Tetragonal Pd5PtSn2 from first principles

Pd5PtSn2 was modelled from Pt3Sn (Pm-3m) by replacing 83.3% of the Pt by Pd in an ordered pattern.

Method
The geometry is from r2SCAN (our DFT code, 500 eV cutoff) under symmetry constraints. Values from PBEsol (our DFT code), the machine-learned potential SevenNet-0 and optB88-vdW (VASP) follow a separate relaxation.

Computing times, on virtual CPUs of a shared AMD EPYC server
Method | k-points | One run
r2SCAN (our DFT code) | 9×9×9 | 79 s on 1 CPU
PBEsol (our DFT code) | 9×9×9 | 44 s on 1 CPU
optB88-vdW (VASP) | 9×9×9 | not given
revTPSS (VASP) | 9×9×9 | not given
SevenNet-0 | n/a | under 1 s on 1 CPU
One run is the wall time to compute the 8-atom cell from scratch, at fixed geometry with those k-points, plus any analysis of its bands, orbitals and charges, which differs between methods.

The density of states is a broadened average over interpolated bands, and can be 20% or more from the value at the Fermi level itself.

Structure
{"space_group": "I4/mmm (No. 139)", "abc_angstrom": [5.651, 5.651, 8.047], "angles": [90, 90, 90], "sites": [["Sn", "4c", 0, 0.5, 0], ["Pd", "8f", 0.25, 0.25, 0.25], ["Pd", "2a", 0, 0, 0], ["Pt", "2b", 0, 0, 0.5]]}

Properties
Property | r2SCAN | PBEsol | SevenNet-0 | optB88-vdW
Formation energy (eV/atom) | −0.499 | −0.531 | −0.480 | −0.479
Volume per atom (Å³) | 16.06 | 15.74 | 16.60 | 16.49
Bulk modulus (GPa) | n/a | 188 | 152 | n/a
Density of states within 0.4 eV of E_F (states/eV per atom) | 0.39 | 0.39 | n/a | 0.42
Shear modulus (GPa) | n/a | 70 | 36 | n/a
Debye temperature from elasticity (K) | n/a | 313 | 228 | n/a

It has no band gap in r2SCAN, and the states at the Fermi level are mainly Pd d.

Stability
At 0 K, r2SCAN finds no imaginary vibration at the zone centre. Its r2SCAN energy of mixing from Pt3Sn and Pd3Sn in the Pm-3m structure is −11 meV/atom.